Computed properties of Cs3RbSe2 (P-4m2)

This crystal was modelled from Cs3RbTe2 (P-4m2) by replacing Te by Se.

Method
We optimised the atoms and lattice with plane-wave r2SCAN in our DFT code, keeping the symmetry. We then ran the hybrid HSE06 (VASP) and the hybrid RS-DDH+SOC (our DFT code) on the result. For comparison we relaxed it with PBEsol (our DFT code).

Computing times, on virtual CPUs of a shared AMD EPYC server
Method | k-points | One run
r2SCAN (our DFT code) | 5×5×3 | 52 s on 1 CPU
PBEsol (our DFT code) | 5×5×3 | 31 s on 1 CPU
r2SCAN+D3(BJ) (our DFT code) | 5×5×3 | 25 s on 1 CPU
HSE06 (VASP) | 3×3×2 | not given
RS-DDH+SOC (our DFT code) | 3×3×2 | 3.9 min on 2 CPUs
One run is the wall time to compute the 6-atom cell from scratch, at fixed geometry with those k-points, plus any analysis of its bands, orbitals and charges, which differs between methods. One run of RS-DDH+SOC (our DFT code) leaves out the run for its permittivity.

RS-DDH is a range-separated dielectric-dependent hybrid on PBE, with a quarter of exact exchange within the Thomas-Fermi range and a share 1/ε∞ beyond it. By the cell's electronic permittivity in r2SCAN, 1/ε∞ is 30.7%.

Properties
Property | Method and value
Band gap (eV) | r2SCAN gives 2.08, HSE06 gives 2.56, PBEsol gives 1.75, RS-DDH+SOC gives 3.51
Formation energy (eV/atom) | r2SCAN gives −1.278, PBEsol gives −1.086
Volume per atom (Å³) | r2SCAN gives 48.59, PBEsol gives 46.17
Mean static permittivity | r2SCAN gives 6.3, PBEsol gives 6.7
Bulk modulus (GPa) | PBEsol gives 14
Harmonic-mean electron mass (m_e) | r2SCAN gives 0.345, PBEsol gives 0.324
Harmonic-mean hole mass (m_e) | r2SCAN gives 2.14, PBEsol gives 1.84
Mean electronic permittivity | r2SCAN gives 3.26, PBEsol gives 3.62
Shear modulus (GPa) | PBEsol gives 6
Debye temperature from elasticity (K) | PBEsol gives 112

In r2SCAN the gap is indirect; the valence edge is mainly Se p. Local-orbital LDA in the program CP2K disagrees on the harmonic-mean electron mass, giving 0.524 m_e.

Stability
At 0 K, r2SCAN finds no imaginary vibration at the zone centre.

Structure
The crystal is tetragonal (P-4m2). Its primitive cell in extended XYZ format, in Å:
6
Lattice="-5.9081 0 0 0 -5.9081 0 0 0 8.3529" pbc="T T T"
Rb 0 0 4.176
Se 0 -2.954 2.14
Se -2.954 0 6.213
Cs 0 0 0
Cs -2.954 -2.954 0
Cs -2.954 -2.954 4.176